Crystal record: NaCd2InSe3S (Cm)

This crystal was built from NaCd2GaS4 (I-42m) by replacing 75% of the S by Se in an ordered pattern, then replacing Ga by In.

Method
The geometry is from r2SCAN (our DFT code, 500 eV cutoff) under symmetry constraints. Single-point runs followed with the hybrid HSE06 (VASP). Values from PBEsol (our DFT code) follow a separate relaxation.

Computing times, on virtual CPUs of a shared AMD EPYC server
Method | k-points | One run
r2SCAN (our DFT code) | 5×5×6 | 2.7 min on 1 CPU
PBEsol (our DFT code) | 5×5×6 | 88 s on 1 CPU
r2SCAN+rVV10 (our DFT code) | 5×5×6 | 80 s on 1 CPU
mTASK (VASP) | 5×5×6 | not given
r2SCANh (VASP) | 3×3×3 | not given
HSE06 (VASP) | 3×3×3 | not given
One run is the wall time to compute the 8-atom cell from scratch, at fixed geometry with those k-points, plus any analysis of its bands, orbitals and charges, which differs between methods.

The formation energy's elemental references include the S8 molecule.

Properties
Property | Method and value
Band gap (eV) | r2SCAN gives 1.54, HSE06 gives 2.02, PBEsol gives 1.01
Formation energy (eV/atom) | r2SCAN gives −0.888, PBEsol gives −0.678
Volume per atom (Å³) | r2SCAN gives 28.66, PBEsol gives 28.13
Mean static permittivity | r2SCAN gives 8.7
Bulk modulus (GPa) | PBEsol gives 42
Harmonic-mean electron mass (m_e) | r2SCAN gives 0.166, PBEsol gives 0.128

In r2SCAN the gap is direct; the valence edge is mainly Se p. mTASK in the program VASP disagrees on the band gap, giving 2.78 eV.

Stability
At 0 K, r2SCAN finds no imaginary vibration at the zone centre.

Structure
{"space_group": "Cm (No. 8)", "abc_angstrom": [8.909, 8.811, 7.299], "angles": [90, 126.83, 90], "sites": [["Na", "2a", 0.022, 0, 0.0177], ["Se", "4b", 0.3679, 0.239, 0.7436], ["Se", "2a", 0.8583, 0, 0.2487], ["S", "2a", 0.3985, 0, 0.2574], ["In", "2a", 0.4953, 0, 0.0013], ["Cd", "4b", 0.4951, 0.2444, 0.4938]]}